Lu4CSe3 (Cmmm)

Lu4CSe3 was built from Sc4CS3 (Cmmm) by replacing Sc by Lu, then replacing S by Se.

Structure relaxed by r2SCAN in the program VASP. Relaxed separately: PBEsol (VASP) and the machine-learned potential SevenNet-0.

Computing times, on virtual CPUs of a shared Intel Xeon server
Method | k-points | One run
r2SCAN (VASP) | 7×7×11 | not given
r2SCAN (GPAW) | 7×7×11 | 13 min on 8 CPUs
PBEsol (VASP) | 7×7×11 | not given
SevenNet-0 | n/a | under 1 s on 1 CPU
One run is the wall time to compute the 8-atom cell from scratch, at fixed geometry with those k-points, plus any analysis of its bands, orbitals and charges, which differs between methods.

The formation energy's elemental references include diamond-cubic C. The density of states is a broadened average over interpolated bands, and can be 20% or more from the value at the Fermi level itself.

{"space_group": "Cmmm (No. 65)", "abc_angstrom": [7.891, 11.001, 3.793], "angles": [90, 90, 90], "sites": [["C", "2c", 0, 0.5, 0.5], ["Se", "2d", 0, 0, 0.5], ["Se", "4e", 0.25, 0.25, 0], ["Lu", "4g", 0.2922, 0, 0], ["Lu", "4j", 0, 0.2791, 0.5]]}

Method | Formation energy (eV/atom) | Volume per atom (Å³) | Bulk modulus (GPa) | Density of states at E_F (states/eV per atom)
r2SCAN | −1.640 | 20.58 | n/a | 0.27
PBEsol | −1.448 | 19.91 | n/a | 0.28
SevenNet-0 | −1.491 | 20.70 | 86 | n/a

It has no band gap in r2SCAN, and the states at the Fermi level are mainly Lu d.

At 0 K, SevenNet-0 finds no imaginary vibration in a supercell of 64 atoms.